Monoclinic Rb2YBiTe4 from first principles

This crystal was built from Na2YBiTe4 (P2/m) by replacing Na by Rb.

How was it computed?
The geometry is from r2SCAN (our DFT code, 500 eV cutoff) under symmetry constraints. Single-point runs followed with G0W0@r2SCAN (VASP). Values from PBEsol (our DFT code) follow a separate relaxation.

Computing times, on virtual CPUs of a shared AMD EPYC server
Method | k-points | One run
r2SCAN (our DFT code) | 4×6×3 | 85 s on 1 CPU
PBEsol (our DFT code) | 4×6×3 | 47 s on 1 CPU
v2-sregTM (VASP) | 4×6×3 | not given
B3PW91 (VASP) | 2×3×2 | not given
HSE06 (VASP) | 2×3×2 | not given
G0W0@r2SCAN (VASP) | 2×4×2 | not given
evGW0@PBEsol (VASP) | 2×4×2 | not given
One run is the wall time to compute the 8-atom cell from scratch, at fixed geometry with those k-points, plus any analysis of its bands, orbitals and charges, which differs between methods.

The G0W0@r2SCAN gap is rough, as its basis and k-mesh aren't fully converged. Spin-orbit coupling is left out of the properties listed below, though the crystal holds Bi and Te.

Where are the atoms?
The crystal is monoclinic (P2/m). Its primitive cell in fractional coordinates:
a, b, c = 7.94, 4.559, 8.895 Å; α, β, γ = 90°, 107.12°, 90°
Rb 0 0 0
Rb 0.5 0.5 0
Y 0 0.5 0.5
Te 0.2293 0 0.7002
Te 0.7707 0 0.2998
Te 0.2611 0.5 0.298
Te 0.7389 0.5 0.702
Bi 0.5 0 0.5

What does the calculation predict?
Band gap (eV): r2SCAN gives 1.92, G0W0@r2SCAN gives 2.48, PBEsol gives 1.52
Formation energy (eV/atom): r2SCAN gives −1.201, PBEsol gives −0.993
Volume per atom (Å³): r2SCAN gives 38.47, PBEsol gives 36.95
Mean static permittivity: r2SCAN gives 19.5, PBEsol gives 18.4
Bulk modulus (GPa): PBEsol gives 29
Harmonic-mean hole mass (m_e): PBEsol gives 0.51

In r2SCAN the gap is nearly direct; the valence edge is mainly Te p. The self-consistent evGW0@PBEsol in the program VASP gives a band gap of 2.37 eV. mBJ in the program VASP has no result, as it failed a test of convergence.

What is known of its stability?
At 0 K, r2SCAN finds no imaginary vibration at the zone centre.